Crystal record: Pd3AuBiSn (P3m1)

Pd3AuBiSn was modelled from Pd3AuInSn (P3m1; itself made from Pd3AuSn2 by substitution) by replacing In by Bi.

Method
PBE: plane-wave DFT (VASP), gave the structure
MACE-MPA-0: machine-learned potential, relaxed for itself

Computing times, on virtual CPUs of a shared server
Method | k-points | One run
PBE (VASP) | 9×9×6 | 94 s on 1 CPU
LAK (VASP) | 9×9×6 | 2.1 min on 2 CPUs
MACE-MPA-0 | n/a | under 1 s on 1 CPU
One run is the wall time to compute the 6-atom cell from scratch, at fixed geometry with those k-points, plus any analysis of its bands, orbitals and charges, which differs between methods.

A machine-learned potential finds that this structure, once disturbed, distorts and gains at least 27 meV per atom. The plasma energy is the unscreened one, from the bands' slopes on the Fermi surface, which was sampled on a fine grid of its own, and not on the k-mesh. It is not the plasmon's energy, which is shifted by transitions between bands. Among metals that have been measured, Drude fits to optical data mostly come within 10% of such values for simple and noble metals. They are up to about 40% lower for transition metals and their compounds, and lower still for strongly correlated ones. The mean over directions is a root mean square. Spin-orbit coupling can matter with Au and Bi: in tests on metals with 5d elements, it lowered the plasma energy by 5% typically and 17% at most. The product ρλ of resistivity and mean free path follows from the Fermi surface alone, which was sampled on a fine grid of its own, and not on the k-mesh. It assumes one mean free path λ for all electrons, and gives neither ρ nor λ by itself. The smaller it is, the less resistivity a thin film's or wire's surfaces add. As a guide to real films it is rough: among metals that have been measured, fits to resistivity against thickness match it for some, and are larger for most, at times tenfold. The mean over directions is a harmonic one. Spin-orbit coupling can matter with Au and Bi: in tests on W and Pt, it raised ρλ by 10 to 25%.

Properties
Property | Method and value
Formation energy (eV/atom) | PBE gives −0.270, MACE-MPA-0 gives −0.304
Volume per atom (Å³) | PBE gives 18.96, MACE-MPA-0 gives 18.88
Drude plasma energy (mean over directions), in eV | PBE gives 5.78
Resistivity times mean free path, ρλ (mean over directions), in 10⁻¹⁶ Ω m² | PBE gives 10.7

It has no band gap in PBE. LAK in the program VASP disagrees on the volume per atom, giving 20.44 Å³.

Stability
At 0 K, MACE-MPA-0 finds a vibration that is very soft or unstable.

Structure
The crystal is trigonal (P3m1). Its primitive cell in POSCAR format:
Pd3AuBiSn
1.0
4.666 0 0
-2.333 4.0409 0
0 0 6.034
Pd Bi Sn Au
3 1 1 1
Direct
0.3333 0.6667 0.6976
0.6667 0.3333 0.338
0 0 0.9708
0.3333 0.6667 0.1979
0.6667 0.3333 0.7997
0 0 0.496